Computed properties of HfZrAs4 (Pmn21)

The starting structure is that of ZrAs2 (Pnma), with 1/2 of the Zr replaced by Hf in one ordered arrangement.

Structure relaxed by LDA in the program GPAW. Relaxed separately: the machine-learned potential MACE-MPA-0.

Computing times, on virtual CPUs of a shared server
Method | k-points | One run
LDA (GPAW) | 9×5×4 | 2.4 min on 6 CPUs
MACE-MPA-0 | n/a | under 1 s on 1 CPU
One run is the wall time to compute the 12-atom cell from scratch, at fixed geometry with those k-points, plus any analysis of its bands, orbitals and charges, which differs between methods.

The density of states is a broadened average over interpolated bands, and can be 20% or more from the value at the Fermi level itself.

The crystal is orthorhombic, Pmn21 (No. 31), with a = 3.633 Å, b = 6.705 Å, c = 8.890 Å. Its sites are As 2a (0, 0.127, 0.042), 2a (0, 0.630, 0.457), 2a (0, 0.168, 0.647), 2a (0, 0.671, 0.854); Zr 2a (0, 0.520, 0.162); Hf 2a (0, 0.021, 0.338).

Method | Formation energy (eV/atom) | Volume per atom (Å³) | Bulk modulus (GPa) | Density of states within 0.4 eV of E_F (states/eV per atom)
LDA | −0.896 | 18.05 | n/a | 0.17
MACE-MPA-0 | −0.785 | 18.97 | 109 | n/a

It has no band gap in LDA, and the states at the Fermi level are mainly As p, Zr d and Hf d.

At 0 K, MACE-MPA-0 finds no imaginary vibration in a supercell of 48 atoms.